Computed properties of LiRuBr4 (I-4)

This crystal was modelled from LiFeCl4 (I-4) by replacing Cl by Br, then replacing Fe by Ru.

The geometry is from HSE06 (our DFT code, 420 eV cutoff) under symmetry constraints. Single-point runs followed with PBEsol+SOC (VASP). Values from r2SCAN (our DFT code) follow a separate relaxation.

Computing times, on virtual CPUs of a shared AMD EPYC server
Method | k-points | One run
HSE06 (our DFT code) | 6×6×6 | 77 s on 6 CPUs
r2SCAN (our DFT code) | 6×6×6 | 75 s on 1 CPU
PBEsol+SOC (VASP) | 6×6×6 | not given
r2SCAN+rVV10 (our DFT code) | 6×6×6 | 63 s on 4 CPUs
SCAN+rVV10 (VASP) | 6×6×6 | not given
r2SCAN0 (our DFT code) | 3×3×3 | 2.2 min on 1 CPU
One run is the wall time to compute the 6-atom cell from scratch, at fixed geometry with those k-points, plus any analysis of its bands, orbitals and charges, which differs between methods. Semilocal runs correct the energies, forces and stresses of r2SCAN0 (our DFT code) for a coarse k-mesh, and a single run's time leaves them out.

The formation energy's elemental references include the Br2 molecule. Bulk LiRuBr4 was computed with parallel spins. At its relaxed geometry under PBEsol, the lower of two antiparallel starts ends within 15 meV per magnetic atom, so the true order is left open. A review of the runs doubts the spin moment per atom and band gap, as a missing or small moment may come from starting with too little spin, or none.

The crystal is tetragonal (I-4). Its primitive cell in extended XYZ format, in Å:
6
Lattice="-2.9335 2.9335 5.9932 2.9335 -2.9335 5.9932 2.9335 2.9335 -5.9932" pbc="T T T"
Li 0 0 0
Br -1.2 1.651 7.371
Br 1.651 1.2 4.615
Br 4.134 1.283 1.378
Br 1.283 1.733 -1.378
Ru 2.933 0 2.997

Property | HSE06 | r2SCAN | PBEsol+SOC
Band gap (eV) | 1.82 | 0.68 | 0.40
Formation energy (eV/atom) | −0.675 | −0.683 | n/a
Spin moment per atom (μB) | 0.17 | 0.17 | 0.17
Volume per atom (Å³) | 34.38 | 31.97 | n/a

r2SCAN0 typically makes a semiconductor's gap 0.7 eV too wide. The hybrid r2SCAN0 in our DFT code disagrees on the band gap, giving 2.68 eV. AM05 in the program VASP disagrees on the formation energy, giving −0.404 eV/atom. PBEsol+DMFT in the program w2dynamics has no result, as its moments came out too far above those with which the cell was relaxed.

At 0 K, HSE06 finds it unstable, with imaginary vibration at the zone centre (down to 43i cm⁻¹), though PBEsol in the program VASP finds no imaginary vibration at the zone centre.